Relaxed structures: C

A uniaxial stress strained pure C along [100]. Positive strain is tensile. The atoms and the rest of the lattice relaxed, so that the only stress is the imposed one.

C (C2/m), relaxed in vdW-DF2 (VASP):
{"group": "C2/m", "cell": {"a": 7.119, "b": 2.546, "c": 4.334, "beta": 105.38}, "sites": [["C", "4i", 0.0175, 0, 0.1824], ["C", "4i", 0.0601, 0.5, 0.6851], ["C", "4i", 0.2412, 0, 0.3905]]}

C (C2/m), -1% uniaxial strain along [100], relaxed in r2SCAN (VASP):
{"group": "C2/m", "cell": {"a": 6.974, "b": 2.516, "c": 4.284, "beta": 105.35}, "sites": [["C", "4i", 0.0176, 0, 0.1828], ["C", "4i", 0.0603, 0.5, 0.6851], ["C", "4i", 0.2407, 0, 0.3903]]}

C (C2/m), -1% uniaxial strain along [100], relaxed in PBEsol (VASP):
{"group": "C2/m", "cell": {"a": 6.962, "b": 2.511, "c": 4.278, "beta": 105.37}, "sites": [["C", "4i", 0.0178, 0, 0.1829], ["C", "4i", 0.0602, 0.5, 0.685], ["C", "4i", 0.2406, 0, 0.3903]]}

C (C2/m), -1% uniaxial strain along [100], relaxed in vdW-DF2 (VASP):
{"group": "C2/m", "cell": {"a": 7.048, "b": 2.547, "c": 4.336, "beta": 105.32}, "sites": [["C", "4i", 0.0173, 0, 0.1823], ["C", "4i", 0.0606, 0.5, 0.6855], ["C", "4i", 0.241, 0, 0.3906]]}

C (C2/m), -0.5% uniaxial strain along [100], relaxed in r2SCAN (VASP):
{"group": "C2/m", "cell": {"a": 7.009, "b": 2.515, "c": 4.284, "beta": 105.39}, "sites": [["C", "4i", 0.0178, 0, 0.1828], ["C", "4i", 0.0601, 0.5, 0.6849], ["C", "4i", 0.2408, 0, 0.3902]]}

C (C2/m), -0.5% uniaxial strain along [100], relaxed in PBEsol (VASP):
{"group": "C2/m", "cell": {"a": 6.998, "b": 2.51, "c": 4.277, "beta": 105.41}, "sites": [["C", "4i", 0.0179, 0, 0.183], ["C", "4i", 0.0601, 0.5, 0.6848], ["C", "4i", 0.2407, 0, 0.3902]]}

C (C2/m), -0.5% uniaxial strain along [100], relaxed in vdW-DF2 (VASP):
{"group": "C2/m", "cell": {"a": 7.083, "b": 2.546, "c": 4.335, "beta": 105.35}, "sites": [["C", "4i", 0.0174, 0, 0.1823], ["C", "4i", 0.0603, 0.5, 0.6853], ["C", "4i", 0.2411, 0, 0.3905]]}

C (C2/m), +0.5% uniaxial strain along [100], relaxed in r2SCAN (VASP):
{"group": "C2/m", "cell": {"a": 7.08, "b": 2.514, "c": 4.282, "beta": 105.47}, "sites": [["C", "4i", 0.018, 0, 0.183], ["C", "4i", 0.0597, 0.5, 0.6846], ["C", "4i", 0.241, 0, 0.3901]]}

C (C2/m), +0.5% uniaxial strain along [100], relaxed in PBEsol (VASP):
{"group": "C2/m", "cell": {"a": 7.068, "b": 2.509, "c": 4.275, "beta": 105.5}, "sites": [["C", "4i", 0.0182, 0, 0.1832], ["C", "4i", 0.0597, 0.5, 0.6845], ["C", "4i", 0.2409, 0, 0.39]]}

C (C2/m), +0.5% uniaxial strain along [100], relaxed in vdW-DF2 (VASP):
{"group": "C2/m", "cell": {"a": 7.154, "b": 2.545, "c": 4.333, "beta": 105.41}, "sites": [["C", "4i", 0.0176, 0, 0.1824], ["C", "4i", 0.0598, 0.5, 0.6849], ["C", "4i", 0.2413, 0, 0.3905]]}

C (C2/m), +1% uniaxial strain along [100], relaxed in r2SCAN (VASP):
{"group": "C2/m", "cell": {"a": 7.115, "b": 2.514, "c": 4.281, "beta": 105.51}, "sites": [["C", "4i", 0.0181, 0, 0.183], ["C", "4i", 0.0595, 0.5, 0.6844], ["C", "4i", 0.2411, 0, 0.3901]]}

C (C2/m), +1% uniaxial strain along [100], relaxed in PBEsol (VASP):
{"group": "C2/m", "cell": {"a": 7.103, "b": 2.508, "c": 4.274, "beta": 105.54}, "sites": [["C", "4i", 0.0183, 0, 0.1832], ["C", "4i", 0.0595, 0.5, 0.6844], ["C", "4i", 0.241, 0, 0.3899]]}

C (C2/m), +1% uniaxial strain along [100], relaxed in vdW-DF2 (VASP):
{"group": "C2/m", "cell": {"a": 7.19, "b": 2.545, "c": 4.332, "beta": 105.44}, "sites": [["C", "4i", 0.0177, 0, 0.1824], ["C", "4i", 0.0595, 0.5, 0.6848], ["C", "4i", 0.2415, 0, 0.3905]]}

C (C2/m), +1% uniaxial strain along [100], other dimensions held, relaxed in r2SCAN (VASP):
{"group": "C2/m", "cell": {"a": 7.115, "b": 2.515, "c": 4.286, "beta": 105.58}, "sites": [["C", "4i", 0.018, 0, 0.183], ["C", "4i", 0.0596, 0.5, 0.6845], ["C", "4i", 0.2411, 0, 0.3901]]}

C (C2/m), +1% uniaxial strain along [100], other dimensions held, relaxed in PBEsol (VASP):
{"group": "C2/m", "cell": {"a": 7.103, "b": 2.509, "c": 4.279, "beta": 105.6}, "sites": [["C", "4i", 0.0182, 0, 0.1832], ["C", "4i", 0.0596, 0.5, 0.6844], ["C", "4i", 0.241, 0, 0.39]]}

C (C2/m), +1% uniaxial strain along [100], other dimensions held, relaxed in vdW-DF2 (VASP):
{"group": "C2/m", "cell": {"a": 7.19, "b": 2.546, "c": 4.337, "beta": 105.53}, "sites": [["C", "4i", 0.0176, 0, 0.1824], ["C", "4i", 0.0597, 0.5, 0.6848], ["C", "4i", 0.2414, 0, 0.3906]]}
